MgCdZn4O6 (Cmmm)

MgCdZn4O6 was built from MgZn2O3 (I4/mmm; itself made from ZnO by substitution) by replacing 50% of the Mg by Cd in an ordered pattern.

r2SCAN: meta-GGA DFT (VASP), gave the structure
PBEsol: plane-wave DFT (VASP), relaxed for itself
MACE-MPA-0: machine-learned potential, relaxed for itself

Computing times, on virtual CPUs of a shared Intel Xeon server
Method | k-points | One run
r2SCAN (VASP) | 8×8×8 | not given
r2SCAN (GPAW) | 8×8×8 | 15 min on 8 CPUs
PBEsol (VASP) | 8×8×8 | not given
TPSS (VASP) | 8×8×8 | not given
MACE-MPA-0 | n/a | 2.4 s on 1 CPU
One run is the wall time to compute the 12-atom cell from scratch, at fixed geometry with those k-points, plus any analysis of its bands, orbitals and charges, which differs between methods.

data_MgCdZn4O6
_symmetry_space_group_name_H-M 'Cmmm'
_symmetry_Int_Tables_number 65
_cell_length_a 4.399
_cell_length_b 12.941
_cell_length_c 4.378
_cell_angle_alpha 90
_cell_angle_beta 90
_cell_angle_gamma 90
loop_
_atom_site_label
_atom_site_fract_x
_atom_site_fract_y
_atom_site_fract_z
O1 0 0.5 0
O2 0 0 0.5
O3 0 0.1775 0
O4 0 0.3372 0.5
Cd1 0 0 0
Mg1 0 0.5 0.5
Zn1 0 0.3337 0
Zn2 0 0.1713 0.5

Mg has 6 O at 2.11 to 2.20 Å; Zn has 6 O at 2.02 to 2.22 Å; Cd has 6 O at 2.19 to 2.30 Å.

At 0 K, PBEsol finds no imaginary vibration at the zone centre. Its r2SCAN energy of mixing from MgZn2O3 and CdZn2O3 in the I4/mmm structure is +23 meV/atom.

Property | r2SCAN | PBEsol | MACE-MPA-0
Band gap (eV) | 0.68 | 0.03 | n/a
Formation energy (eV/atom) | −1.691 | −1.516 | −1.567
Volume per atom (Å³) | 10.38 | 10.35 | 10.76
Bulk modulus (GPa) | n/a | 171 | 156
Harmonic-mean electron mass (m_e) | 0.213 | n/a | n/a
Harmonic-mean hole mass (m_e) | 0.70 | n/a | n/a

In r2SCAN the gap is indirect; the valence edge is mainly O p and Cd d; the conduction edge is mainly Zn s and O s.